Crystal record: HfMo2N3 (C2/m)

The starting structure is that of MoN (P6_3/mmc), with 1/3 of the Mo replaced by Hf in one ordered arrangement.

How was it computed?
We optimised the atoms and lattice with plane-wave PBEsol, keeping the symmetry. For comparison we relaxed it with the machine-learned potential PET-MAD-S 1.6.

Computing times, on virtual CPUs of a shared Intel Xeon (Granite Rapids) server
Method | k-points | One run
PBEsol | 10×10×4 | 2.9 min on 1 CPU
r2SCAN | 10×10×4 | 5.7 min on 1 CPU
PET-MAD-S 1.6 | n/a | under 1 s on 1 CPU
One run is the wall time to compute the 12-atom cell from scratch, at fixed geometry with those k-points, plus any analysis of its bands, orbitals and charges, which differs between methods.

A machine-learned potential finds that this structure, once disturbed, distorts and gains at least 11 meV per atom. The density of states is a broadened average over interpolated bands, and can be 20% or more from the value at the Fermi level itself.

Where are the atoms?
The crystal is monoclinic (C2/m). Its primitive cell in extended XYZ format, in Å:
12
Lattice="0 0 -2.9192 5.0229 3.7107 1.4596 1.4582 -7.4215 0" pbc="T T T"
N 4.323 -0.813 0
N 2.158 -2.898 -1.46
N 1.506 -5.766 0
N 4.299 -4.166 0
N 2.182 0.455 -1.46
N 4.975 2.055 -1.46
Mo 3.598 1.238 0
Mo 0.729 -3.711 0
Mo 2.883 -4.949 -1.46
Mo 0 0 -1.46
Hf 2.084 -1.192 0
Hf 4.397 -2.519 -1.46

What is known of its stability?
At 0 K, PBEsol finds no imaginary vibration at the zone centre, though PET-MAD-S 1.6 finds it unstable, with imaginary vibration in a supercell of 24 atoms (down to 227i cm⁻¹).

What does the calculation predict?
Property | PBEsol | PET-MAD-S 1.6
Formation energy (eV/atom) | −0.892 | −0.878
Volume per atom (Å³) | 10.38 | 10.66
Bulk modulus (GPa) | 331 | 275
Density of states within 0.4 eV of E_F (states/eV per atom) | 0.34 | n/a
Shear modulus (GPa) | 210 | 168
Debye temperature from elasticity (K) | 661 | 594
Highest phonon at Γ (cm⁻¹) | 605 | 578

It has no band gap in PBEsol, and the states at the Fermi level are mainly Mo d.